Relaxed structures: Ti3AuN2

In Ti3AuN2, every Au atom was replaced by As or Ag. Each began in the structure of Ti3AuN2, and the atoms and the lattice relaxed within its symmetry.

Ti3AsN2 (P63/mmc), relaxed in PBEsol:
{"group": "P6_3/mmc", "cell": {"a": 3.087, "c": 16.57}, "sites": [["As", "2b", 0, 0, 0.25], ["N", "4f", "1/3", "2/3", 0.5726], ["Ti", "2a", 0, 0, 0], ["Ti", "4f", "1/3", "2/3", 0.1364]]}

Ti3AgN2 (P63/mmc), relaxed in PBEsol:
{"group": "P6_3/mmc", "cell": {"a": 2.996, "c": 18.451}, "sites": [["Ag", "2b", 0, 0, 0.25], ["N", "4f", "1/3", "2/3", 0.5677], ["Ti", "2a", 0, 0, 0], ["Ti", "4f", "1/3", "2/3", 0.1242]]}

Ti3AsN2 (P63/mmc), held on the lattice of Ti3AuN2, relaxed in r2SCAN:
{"group": "P6_3/mmc", "cell": {"a": 3.037, "c": 18.16}, "sites": [["As", "2b", 0, 0, 0.25], ["N", "4f", "1/3", "2/3", 0.5698], ["Ti", "2a", 0, 0, 0], ["Ti", "4f", "1/3", "2/3", 0.1346]]}

Ti3AsN2 (P63/mmc), held on the lattice of Ti3AuN2, relaxed in PBEsol:
{"group": "P6_3/mmc", "cell": {"a": 3.011, "c": 18.082}, "sites": [["As", "2b", 0, 0, 0.25], ["N", "4f", "1/3", "2/3", 0.5696], ["Ti", "2a", 0, 0, 0], ["Ti", "4f", "1/3", "2/3", 0.1336]]}
